Tetragonal Fe2PtCo from first principles

This crystal was modelled from Fe2PtPd (I4/mmm; itself made from FePd by substitution) by replacing Pd by Co.

Structure relaxed by PBEsol in the program VASP. Also run on that structure: LDA (GPAW). Relaxed separately: the machine-learned potential PET-OMat-S.

Computing times, on virtual CPUs of a shared server
Method | k-points | One run
PBEsol (VASP) | 14×14×14 | not given
LDA (GPAW) | 14×14×14 | 18 min on 2 CPUs
PET-OMat-S | n/a | under 1 s on 1 CPU
One run is the wall time to compute the 4-atom cell from scratch, at fixed geometry with those k-points, plus any analysis of its bands, orbitals and charges, which differs between methods.

The plasma energy is the unscreened one, from the bands' slopes on the Fermi surface, which was sampled on a fine grid of its own, and not on the k-mesh. It is not the plasmon's energy, which is shifted by transitions between bands. Among metals that have been measured, Drude fits to optical data mostly come within 10% of such values for simple and noble metals. They are up to about 40% lower for transition metals and their compounds, and lower still for strongly correlated ones. The mean over directions is a root mean square. Spin-orbit coupling can matter with Pt: in tests on metals with 5d elements, it lowered the plasma energy by 5% typically and 17% at most. The spins were started parallel, and another order may lie lower.

data_Fe2PtCo
_symmetry_space_group_name_H-M 'I4/mmm'
_symmetry_Int_Tables_number 139
_cell_length_a 3.656
_cell_length_b 3.656
_cell_length_c 7.262
_cell_angle_alpha 90
_cell_angle_beta 90
_cell_angle_gamma 90
loop_
_atom_site_label
_atom_site_fract_x
_atom_site_fract_y
_atom_site_fract_z
Fe1 0 0.5 0.25
Co1 0 0 0.5
Pt1 0 0 0

Formation energy (eV/atom): PBEsol gives −0.073, PET-OMat-S gives −0.095
Spin moment per atom (μB): PBEsol gives 1.79, LDA gives 1.70
Volume per atom (Å³): PBEsol gives 12.14, PET-OMat-S gives 11.65
Drude plasma energy (mean over directions), in eV: PBEsol gives 5.85

It has no band gap in PBEsol, and the states at the Fermi level are mainly Fe d and Co d.

At 0 K, PET-OMat-S finds no imaginary vibration in a supercell of 32 atoms.